Crystal record: Cu2ZnAl2 (Pmmn)

The starting structure is a calculated one from the Alexandria database (agm005852603).

How was it computed?
The geometry is from r2SCAN (our DFT code, 500 eV cutoff) under symmetry constraints. Values from PBEsol (our DFT code) and the machine-learned potential SevenNet-l3i5 follow a separate relaxation.

Computing times, on virtual CPUs of a shared AMD EPYC server
Method | k-points | One run
r2SCAN (our DFT code) | 8×8×4 | 90 s on 1 CPU
r2SCAN (VASP) | 8×8×4 | not given
PBEsol (our DFT code) | 8×8×4 | 60 s on 1 CPU
TM (VASP) | 8×8×4 | not given
r2SCAN+rVV10 (our DFT code) | 8×8×4 | 54 s on 1 CPU
HSE06 (our DFT code) | 8×8×4 | 1.8 min on 6 CPUs
HISS (our DFT code) | 8×8×4 | 98 s on 6 CPUs
SevenNet-l3i5 | n/a | under 1 s on 1 CPU
One run is the wall time to compute the 10-atom cell from scratch, at fixed geometry with those k-points, plus any analysis of its bands, orbitals and charges, which differs between methods.

The density of states is a broadened average over interpolated bands, and can be 20% or more from the value at the Fermi level itself.

What does the calculation predict?
Property | r2SCAN | PBEsol | SevenNet-l3i5
Formation energy (eV/atom) | −0.180 | −0.162 | −0.173
Volume per atom (Å³) | 14.38 | 14.28 | 14.79
Bulk modulus (GPa) | n/a | 114 | 105
Density of states at E_F (states/eV per atom) | 0.22 | 0.23 | n/a
Shear modulus (GPa) | n/a | 52 | 30
Debye temperature from elasticity (K) | n/a | 414 | 316
Highest phonon at Γ (cm⁻¹) | n/a | 343 | 320

It has no band gap in r2SCAN. It has none in HSE06 or HISS either.

What is known of its stability?
At 0 K, PBEsol finds no imaginary vibration at the zone centre.

Where are the atoms?
The crystal is orthorhombic (Pmmn). Its primitive cell in POSCAR format:
Cu2ZnAl2
1.0
4.0863 0 0
0 4.0827 0
0 0 8.6194
Al Cu Zn
4 4 2
Direct
0 0.5 0.4981
0.5 0 0.5019
0 0.5 0.823
0.5 0 0.177
0 0 0.0082
0.5 0.5 0.9918
0 0 0.3359
0.5 0.5 0.6641
0 0.5 0.1765
0.5 0 0.8235